Relaxed structures: Sc6BiO12

One point defect at a time was put into Sc6BiO12: O vacancy (3-fold site); Sc vacancy; Bi interstitial. The perfect cell has 38 atoms. Its lattice was held, and the atoms relaxed.

A neutral O vacancy (3-fold site) in Sc6BiO12 (R-3), 38-atom cell, relaxed in r2SCAN:
37
Lattice="0 -5.4323 -5.8367 4.7045 -2.7162 5.8367 -4.7045 -2.7162 5.8367" pbc="T T T"
O -1.861 -5.643 -2.506
O 1.149 -6.83 -2.418
O 0.777 -3.62 -2.32
O -0.835 -7.42 -0.735
O -1.107 -4.011 -0.502
O 1.813 -5.216 -0.393
Sc 1.259 -7.219 -0.307
Sc -2.191 -5.792 -0.264
Sc 0.817 -3.326 -0.205
O -0.565 -1.707 0.857
O -2.92 -7.777 1.079
O 3.735 -6.686 1.078
O 0.925 -7.033 1.76
O -1.741 -5.591 1.917
O 0.478 -3.666 2.225
O -2.638 -2.612 2.342
O -1.107 -9.227 2.448
Sc 0.949 -9.003 2.577
Sc -3.445 -4.491 2.64
Bi 0.081 -5.576 2.849
Sc 2.506 -2.916 2.772
Sc -0.77 -1.889 2.975
Sc 3.466 -6.432 3.149
Sc -2.52 -7.779 3.206
O 1.806 -5.366 3.932
O -0.892 -6.774 4.17
O 0.751 -9.241 4.641
O -3.348 -4.06 4.765
O 2.916 -2.876 4.795
Bi 0.051 -10.815 5.768
Sc 2.186 -5.297 6.02
Sc -0.939 -7.403 6.172
Sc -1.413 -3.66 6.244
O 1.103 -7.067 6.345
O 0.716 -3.856 6.277
O -2.031 -5.597 6.522
O -0.786 -7.121 8.294

A neutral O vacancy (3-fold site) in Sc6BiO12 (R-3), 38-atom cell, relaxed in PBEsol:
37
Lattice="0 -5.4136 -5.8121 4.6883 -2.7068 5.8121 -4.6883 -2.7068 5.8121" pbc="T T T"
O -1.858 -5.625 -2.493
O 1.144 -6.804 -2.41
O 0.772 -3.606 -2.307
O -0.829 -7.396 -0.735
O -1.104 -4.002 -0.5
O 1.807 -5.197 -0.395
Sc 1.252 -7.193 -0.312
Sc -2.184 -5.774 -0.268
Sc 0.816 -3.313 -0.207
O -0.561 -1.719 0.851
O -2.897 -7.739 1.074
O 3.716 -6.655 1.081
O 0.929 -7.017 1.748
O -1.749 -5.585 1.906
O 0.476 -3.639 2.205
O -2.63 -2.602 2.333
O -1.108 -9.198 2.438
Sc 0.945 -8.974 2.558
Sc -3.433 -4.478 2.626
Bi 0.081 -5.555 2.836
Sc 2.491 -2.907 2.759
Sc -0.772 -1.882 2.969
Sc 3.454 -6.407 3.142
Sc -2.508 -7.748 3.195
O 1.813 -5.331 3.918
O -0.9 -6.752 4.162
O 0.747 -9.195 4.616
O -3.317 -4.054 4.747
O 2.891 -2.872 4.776
Bi 0.051 -10.778 5.742
Sc 2.183 -5.28 5.999
Sc -0.935 -7.378 6.153
Sc -1.407 -3.651 6.219
O 1.102 -7.041 6.318
O 0.71 -3.845 6.252
O -2.022 -5.582 6.497
O -0.779 -7.094 8.261

A neutral Sc vacancy in Sc6BiO12 (R-3), 38-atom cell, relaxed in r2SCAN:
37
Lattice="0 -5.4323 -5.8367 4.7045 -2.7162 5.8367 -4.7045 -2.7162 5.8367" pbc="T T T"
O -2.084 -6.294 -2.737
O -0.742 -7.264 -0.641
O 1.772 -5.24 -0.523
O -1.338 -4.04 -0.341
Sc 1.407 -7.239 -0.199
Sc 0.716 -3.387 -0.23
Sc -2.088 -5.913 -0.124
Bi -4.701 -8.064 0.083
O 3.391 -6.734 0.889
O -0.658 -1.708 0.977
O -2.899 -7.813 1.082
O 0.837 -6.948 1.752
O -1.729 -5.595 1.848
O 0.63 -3.724 1.894
Sc 2.534 -3.041 2.661
Sc 0.555 -8.664 2.775
Bi 0.081 -5.466 2.881
Sc -3.094 -4.528 2.997
Sc -0.558 -2.284 3.047
Sc -2.603 -7.862 3.175
O 1.235 -1.606 3.444
O -3.758 -6.265 3.555
O 1.839 -5.039 3.8
O -0.707 -7.135 3.921
O -1.117 -4.124 3.937
O 3.023 -3.081 4.745
O 0.689 -9.004 4.936
O -3.522 -4.021 4.927
Sc 2.294 -4.954 5.756
Sc -1.001 -7.558 5.949
Sc -1.377 -3.752 6.045
O 0.756 -3.763 6.342
O -1.975 -5.719 6.356
O 0.816 -6.676 6.839
O -0.193 -6.77 7.912
O -1.211 -3.931 8.195
O 1.983 -4.828 8.582

A neutral Sc vacancy in Sc6BiO12 (R-3), 38-atom cell, relaxed in PBEsol (doubtful: this method may have relaxed the cell to another structure than the given one):
37
Lattice="0 -5.4136 -5.8121 4.6883 -2.7068 5.8121 -4.6883 -2.7068 5.8121" pbc="T T T"
Bi -0.011 -5.386 -5.757
O 1.158 -6.964 -2.364
O -1.954 -5.847 -2.362
O -0.752 -7.202 -0.528
O 1.821 -5.181 -0.522
O -1.141 -3.995 -0.419
Sc 1.361 -7.178 -0.218
Sc -2.154 -5.753 -0.236
Sc 0.812 -3.347 -0.212
O 3.365 -6.692 0.826
O -0.661 -1.699 1.02
O -2.905 -7.805 1.085
O 0.92 -6.913 1.785
O -1.743 -5.56 1.816
O 0.656 -3.715 1.886
Sc 0.779 -8.777 2.683
Sc 2.514 -3.065 2.7
Sc -3.256 -4.438 2.785
Bi 0.041 -5.427 2.911
Sc -0.759 -2.114 3.102
Sc -2.523 -7.868 3.155
O -3.726 -6.283 3.534
O -0.688 -7.101 3.937
O 1.796 -4.989 3.917
O -1.14 -4.026 3.937
O 0.658 -9.12 4.806
O 2.91 -3.051 4.78
O -3.522 -4.055 4.858
Sc 2.213 -5.085 5.944
Sc -0.871 -7.447 6.016
Sc -1.368 -3.679 6.034
O 1.107 -6.826 6.334
O 0.721 -3.709 6.319
O -1.893 -5.655 6.351
O -0.562 -7.022 8.098
O 1.889 -5.15 8.194
O -1.155 -3.926 8.198

A neutral Bi interstitial in Sc6BiO12 (R-3), 38-atom cell, relaxed in r2SCAN:
{"group": "R3", "cell": {"a": 9.409, "c": 17.51}, "sites": [["Bi", "3a", 0, 0, 0.0796], ["Bi", "3a", 0, 0, 0.5185], ["Bi", "3a", 0, 0, 0.9141], ["O", "9b", 0.0064, 0.8148, 0.8172], ["O", "9b", 0.0157, 0.2333, 0.933], ["O", "9b", 0.0328, 0.8293, 0.5743], ["O", "9b", 0.0368, 0.7876, 0.0591], ["O", "9b", 0.0464, 0.8367, 0.3009], ["O", "9b", 0.1248, 0.4479, 0.3722], ["O", "9b", 0.1741, 0.4678, 0.1205], ["O", "9b", 0.18, 0.4853, 0.8345], ["Sc", "9b", 0.0087, 0.7821, 0.6892], ["Sc", "9b", 0.0433, 0.7695, 0.1845], ["Sc", "9b", 0.0842, 0.4001, 0.4861], ["Sc", "9b", 0.144, 0.4193, 0.0018]]}

A neutral Bi interstitial in Sc6BiO12 (R-3), 38-atom cell, relaxed in PBEsol:
{"group": "R3", "cell": {"a": 9.377, "c": 17.436}, "sites": [["Bi", "3a", 0, 0, 0.0793], ["Bi", "3a", 0, 0, 0.5191], ["Bi", "3a", 0, 0, 0.9129], ["O", "9b", 0.007, 0.8152, 0.8165], ["O", "9b", 0.0162, 0.2337, 0.9332], ["O", "9b", 0.0366, 0.7874, 0.0589], ["O", "9b", 0.0372, 0.8295, 0.5741], ["O", "9b", 0.047, 0.8364, 0.3009], ["O", "9b", 0.1245, 0.4471, 0.3721], ["O", "9b", 0.1756, 0.4653, 0.1206], ["O", "9b", 0.1797, 0.4849, 0.8354], ["Sc", "9b", 0.0089, 0.7823, 0.6895], ["Sc", "9b", 0.0428, 0.7691, 0.1845], ["Sc", "9b", 0.0837, 0.3984, 0.4862], ["Sc", "9b", 0.1444, 0.4196, 0.0015]]}
